Relaxed structures: RbN3

In RbN3, one Rb atom in 8 was replaced by Ca, Sr or Ba. All runs used one cell of 32 atoms, in which the atoms and the lattice relaxed.

RbN3 (I4/mcm), relaxed in r2SCAN (VASP):
{"group": "I4/mcm", "cell": {"a": 6.31, "c": 7.458}, "sites": [["N", "4d", 0, 0.5, 0], ["N", "8h", 0.1325, 0.3675, 0.5], ["Rb", "4a", 0, 0, 0.25]]}

RbN3 (I4/mcm), relaxed in PBEsol (VASP):
{"group": "I4/mcm", "cell": {"a": 6.265, "c": 7.458}, "sites": [["N", "4d", 0, 0.5, 0], ["N", "8h", 0.1339, 0.3661, 0.5], ["Rb", "4a", 0, 0, 0.25]]}

Ca substituting for Rb in RbN3 (I4/mcm), 1 in 8, relaxed in r2SCAN (VASP):
{"group": "I422", "cell": {"a": 8.744, "c": 15.076}, "sites": [["Ca", "2a", 0, 0, 0], ["N", "16k", 0.1097, 0.2216, 0.9012], ["N", "16k", 0.1235, 0.2529, 0.3778], ["N", "16k", 0.2347, 0.2438, 0.1086], ["Rb", "2b", 0, 0, 0.5], ["Rb", "4c", 0, 0.5, 0], ["Rb", "4d", 0, 0.5, 0.25], ["Rb", "4e", 0, 0, 0.2518]]}

Ca substituting for Rb in RbN3 (I4/mcm), 1 in 8, relaxed in PBEsol (VASP):
{"group": "I422", "cell": {"a": 8.689, "c": 15.009}, "sites": [["Ca", "2a", 0, 0, 0], ["N", "16k", 0.1098, 0.2207, 0.9015], ["N", "16k", 0.1211, 0.2539, 0.377], ["N", "16k", 0.2338, 0.245, 0.109], ["Rb", "2b", 0, 0, 0.5], ["Rb", "4c", 0, 0.5, 0], ["Rb", "4d", 0, 0.5, 0.25], ["Rb", "4e", 0, 0, 0.2513]]}

Sr substituting for Rb in RbN3 (I4/mcm), 1 in 8, spin-polarized, relaxed in r2SCAN (VASP):
{"group": "I422", "cell": {"a": 8.806, "c": 15.167}, "sites": [["N", "16k", 0.1135, 0.2287, 0.8966], ["N", "16k", 0.12, 0.2518, 0.3776], ["N", "16k", 0.2387, 0.2474, 0.1111], ["Rb", "2b", 0, 0, 0.5], ["Rb", "4c", 0, 0.5, 0], ["Rb", "4d", 0, 0.5, 0.25], ["Rb", "4e", 0, 0, 0.253], ["Sr", "2a", 0, 0, 0]]}

Sr substituting for Rb in RbN3 (I4/mcm), 1 in 8, spin-polarized, relaxed in PBEsol (VASP):
{"group": "I422", "cell": {"a": 8.743, "c": 14.928}, "sites": [["N", "16k", 0.113, 0.2276, 0.8947], ["N", "16k", 0.1177, 0.253, 0.3743], ["N", "16k", 0.2371, 0.2481, 0.1147], ["Rb", "2b", 0, 0, 0.5], ["Rb", "4c", 0, 0.5, 0], ["Rb", "4d", 0, 0.5, 0.25], ["Rb", "4e", 0, 0, 0.2524], ["Sr", "2a", 0, 0, 0]]}

Ba substituting for Rb in RbN3 (I4/mcm), 1 in 8, spin-polarized, relaxed in r2SCAN (VASP):
{"group": "I422", "cell": {"a": 8.856, "c": 15.028}, "sites": [["Ba", "2a", 0, 0, 0], ["N", "16k", 0.1153, 0.2367, 0.8847], ["N", "16k", 0.1178, 0.2518, 0.3716], ["N", "16k", 0.2418, 0.249, 0.1226], ["Rb", "2b", 0, 0, 0.5], ["Rb", "4c", 0, 0.5, 0], ["Rb", "4d", 0, 0.5, 0.25], ["Rb", "4e", 0, 0, 0.2542]]}

Ba substituting for Rb in RbN3 (I4/mcm), 1 in 8, spin-polarized, relaxed in PBEsol (VASP):
{"group": "I422", "cell": {"a": 8.795, "c": 14.984}, "sites": [["Ba", "2a", 0, 0, 0], ["N", "16k", 0.1148, 0.2354, 0.8863], ["N", "16k", 0.116, 0.2522, 0.3714], ["N", "16k", 0.241, 0.2495, 0.1219], ["Rb", "2b", 0, 0, 0.5], ["Rb", "4c", 0, 0.5, 0], ["Rb", "4d", 0, 0.5, 0.25], ["Rb", "4e", 0, 0, 0.2537]]}
